Relaxed structures: SiSn

A uniaxial stress strained SiSn along [1-100]. Positive strain is tensile. The atoms and the rest of the lattice relaxed, so that the only stress is the imposed one.

SiSn (P63mc), -1% uniaxial strain along [1-100], relaxed in PBEsol (our DFT code):
{"group": "Cmc2_1", "cell": {"a": 4.238, "b": 7.245, "c": 6.972}, "sites": [["Si", "4a", 0, 0.3322, 0.6253], ["Sn", "4a", 0, 0.333, 0.9987]]}

SiSn (P63mc), -1% uniaxial strain along [1-100], relaxed in PBE (CP2K):
{"group": "Cmc2_1", "cell": {"a": 4.301, "b": 7.355, "c": 7.077}, "sites": [["Si", "4a", 0, 0.3324, 0.6252], ["Sn", "4a", 0, 0.333, 0.9988]]}

SiSn (P63mc), +1% uniaxial strain along [1-100], relaxed in PBEsol (our DFT code):
{"group": "Cmc2_1", "cell": {"a": 4.214, "b": 7.392, "c": 6.951}, "sites": [["Si", "4a", 0, 0.3344, 0.1245], ["Sn", "4a", 0, 0.3337, 0.4995]]}

SiSn (P63mc), +1% uniaxial strain along [1-100], relaxed in PBE (CP2K):
{"group": "Cmc2_1", "cell": {"a": 4.279, "b": 7.504, "c": 7.06}, "sites": [["Si", "4a", 0, 0.3342, 0.1245], ["Sn", "4a", 0, 0.3337, 0.4995]]}

SiSn (P63mc), +2% uniaxial strain along [1-100], relaxed in PBEsol (our DFT code):
{"group": "Cmc2_1", "cell": {"a": 4.203, "b": 7.465, "c": 6.938}, "sites": [["Si", "4a", 0, 0.3354, 0.1241], ["Sn", "4a", 0, 0.334, 0.4999]]}

SiSn (P63mc), +2% uniaxial strain along [1-100], relaxed in PBE (GPAW):
{"group": "Cmc2_1", "cell": {"a": 4.254, "b": 7.553, "c": 7.02}, "sites": [["Si", "4a", 0, 0.3352, 0.1241], ["Sn", "4a", 0, 0.3341, 0.4999]]}

SiSn (P63mc), +2% uniaxial strain along [1-100], relaxed in r2SCAN (VASP):
{"group": "Cmc2_1", "cell": {"a": 4.216, "b": 7.487, "c": 6.973}, "sites": [["Si", "4a", 0, 0.3351, 0.1243], ["Sn", "4a", 0, 0.334, 0.4997]]}

SiSn (P63mc), +2% uniaxial strain along [1-100], other dimensions held, relaxed in PBEsol (our DFT code):
{"group": "Cmc2_1", "cell": {"a": 4.225, "b": 7.465, "c": 6.962}, "sites": [["Si", "4a", 0, 0.3349, 0.1241], ["Sn", "4a", 0, 0.3339, 0.4999]]}

SiSn (P63mc), +2% uniaxial strain along [1-100], other dimensions held, relaxed in PBE (CP2K):
{"group": "Cmc2_1", "cell": {"a": 4.29, "b": 7.578, "c": 7.069}, "sites": [["Si", "4a", 0, 0.3347, 0.1242], ["Sn", "4a", 0, 0.334, 0.4998]]}
